Computed properties of Sn5Mg3O8 (P4mm)

Sn5Mg3O8 was derived from Sn5Zn3O8 (P4mm; itself made from SnO by substitution) by replacing Zn by Mg.

We optimised the atoms and lattice with plane-wave rev-vdW-DF2 in VASP, keeping the symmetry.

Computing times, on virtual CPUs of a shared server
Method | k-points | One run
rev-vdW-DF2 (VASP) | 9×9×2 | 2.3 min on 8 CPUs
One run is the wall time to compute the 16-atom cell from scratch, at fixed geometry with those k-points, plus any analysis of its bands, orbitals and charges, which differs between methods.

A machine-learned potential finds that this structure, once disturbed, distorts and gains at least 8 meV per atom. In rev-vdW-DF2, the valence edge lies off the points of symmetry and was only roughly located, which at times puts the hole mass 10% or more off.

The crystal is tetragonal (P4mm). Its primitive cell in fractional coordinates:
a, b, c = 3.913, 3.913, 18.453 Å; α, β, γ = 90°, 90°, 90°
O 0.5 0 0.0002
O 0 0.5 0.0002
O 0.5 0 0.2592
O 0 0.5 0.2592
O 0.5 0 0.5021
O 0 0.5 0.5021
O 0.5 0 0.7462
O 0 0.5 0.7462
Mg 0.5 0.5 0.5136
Mg 0 0 0.4941
Mg 0 0 0.7681
Sn 0 0 0.0631
Sn 0.5 0.5 0.1982
Sn 0 0 0.3219
Sn 0.5 0.5 0.6865
Sn 0.5 0.5 0.939

Mg has 4 O at 1.96 to 2.00 Å; Sn has 4 O at 2.25 to 2.27 Å.

Band gap (eV): rev-vdW-DF2 gives 1.17
Formation energy (eV/atom): rev-vdW-DF2 gives −1.821
Volume per atom (Å³): rev-vdW-DF2 gives 17.66
Harmonic-mean electron mass (m_e): rev-vdW-DF2 gives 0.599
Harmonic-mean hole mass (m_e): rev-vdW-DF2 gives 1.52

In rev-vdW-DF2 the gap is indirect; the valence edge is mainly O p and Sn s; the conduction edge is mainly Sn p.